WRhCoCu (F-43m)

WRhCoCu was built from NbRhCoCu (F-43m) by replacing Nb by W.

How was it computed?
The geometry is from r2SCAN (our DFT code, 500 eV cutoff) under symmetry constraints. Values from the hybrid HSE06 (our DFT code), PBEsol (our DFT code) and the machine-learned potential MACE-MPA-0 follow a separate relaxation.

Computing times, on virtual CPUs of a shared AMD EPYC server
Method | k-points | One run
r2SCAN (our DFT code) | 12×12×12 | 81 s on 1 CPU
r2SCAN (GPAW) | 12×12×12 | not given
PBEsol (our DFT code) | 12×12×12 | 44 s on 1 CPU
r2SCAN-L (VASP) | 12×12×12 | not given
SCAN (VASP) | 12×12×12 | not given
HSE06 (our DFT code) | 10×10×10 | 63 s on 8 CPUs
MACE-MPA-0 | n/a | under 1 s on 1 CPU
PBEsol+DMFT (w2dynamics) | 18×18×18 | not given
One run is the wall time to compute the 4-atom cell from scratch, at fixed geometry with those k-points, plus any analysis of its bands, orbitals and charges, which differs between methods. DMFT's k-points and times are for primitive cells, which can have fewer atoms, and one run covers its bands and all the iterations of its loop.

A machine-learned potential finds that this structure, once disturbed, distorts and gains at least 88 meV per atom. r2SCAN tends to overstate a metal's moments. The Fermi velocity is from interpolated bands, which at times puts it 10 to 20% too low. HSE06 tends to make a metal's bands too wide and its moments too large, so a GGA is often nearer to measurement. The density of states is a broadened average over interpolated bands, and can be 20% or more from the value at the Fermi level itself. The spins were started parallel, and another order may lie lower.

Where are the atoms?
The crystal is cubic, F-43m (No. 216), with a = 5.935 Å. Its sites are Co 4c (1/4, 1/4, 1/4); Cu 4b (0, 0, 1/2); W 4a (0, 0, 0); Rh 4d (1/4, 1/4, 3/4).

What does the calculation predict?
Property | Method and value
Formation energy (eV/atom) | r2SCAN gives 0.082, HSE06 gives 0.031, PBEsol gives 0.074, MACE-MPA-0 gives 0.078
Spin moment per atom (μB) | r2SCAN gives 0.29, HSE06 gives 0.27, PBEsol gives 0.14
Volume per atom (Å³) | r2SCAN gives 13.06, HSE06 gives 13.22, PBEsol gives 12.75, MACE-MPA-0 gives 13.29
Density of states at E_F (states/eV per atom) | r2SCAN gives 0.61, HSE06 gives 0.48, PBEsol gives 0.90
Highest phonon at Γ (cm⁻¹) | HSE06 gives 226, PBEsol gives 235, MACE-MPA-0 gives 196
Mean Fermi velocity (10⁵ m/s) | r2SCAN gives 2.5, PBEsol gives 2.1

It has no band gap in r2SCAN. It has none in HSE06 either. Dynamical mean-field theory (PBEsol+DMFT in w2dynamics; U = 7.3 eV and J = 0.88 eV on Co d; U = 4.5 eV and J = 0.67 eV on Rh d) describes the paramagnet at 600 K. Such results depend on U and J. The paramagnet is a Fermi liquid. It has a mass enhancement of 1.5 and no large unscreened d moment.

What is known of its stability?
At 0 K, PBEsol finds it unstable against strain, though HSE06 finds no imaginary vibration at the zone centre. In r2SCAN it is unstable against its elements.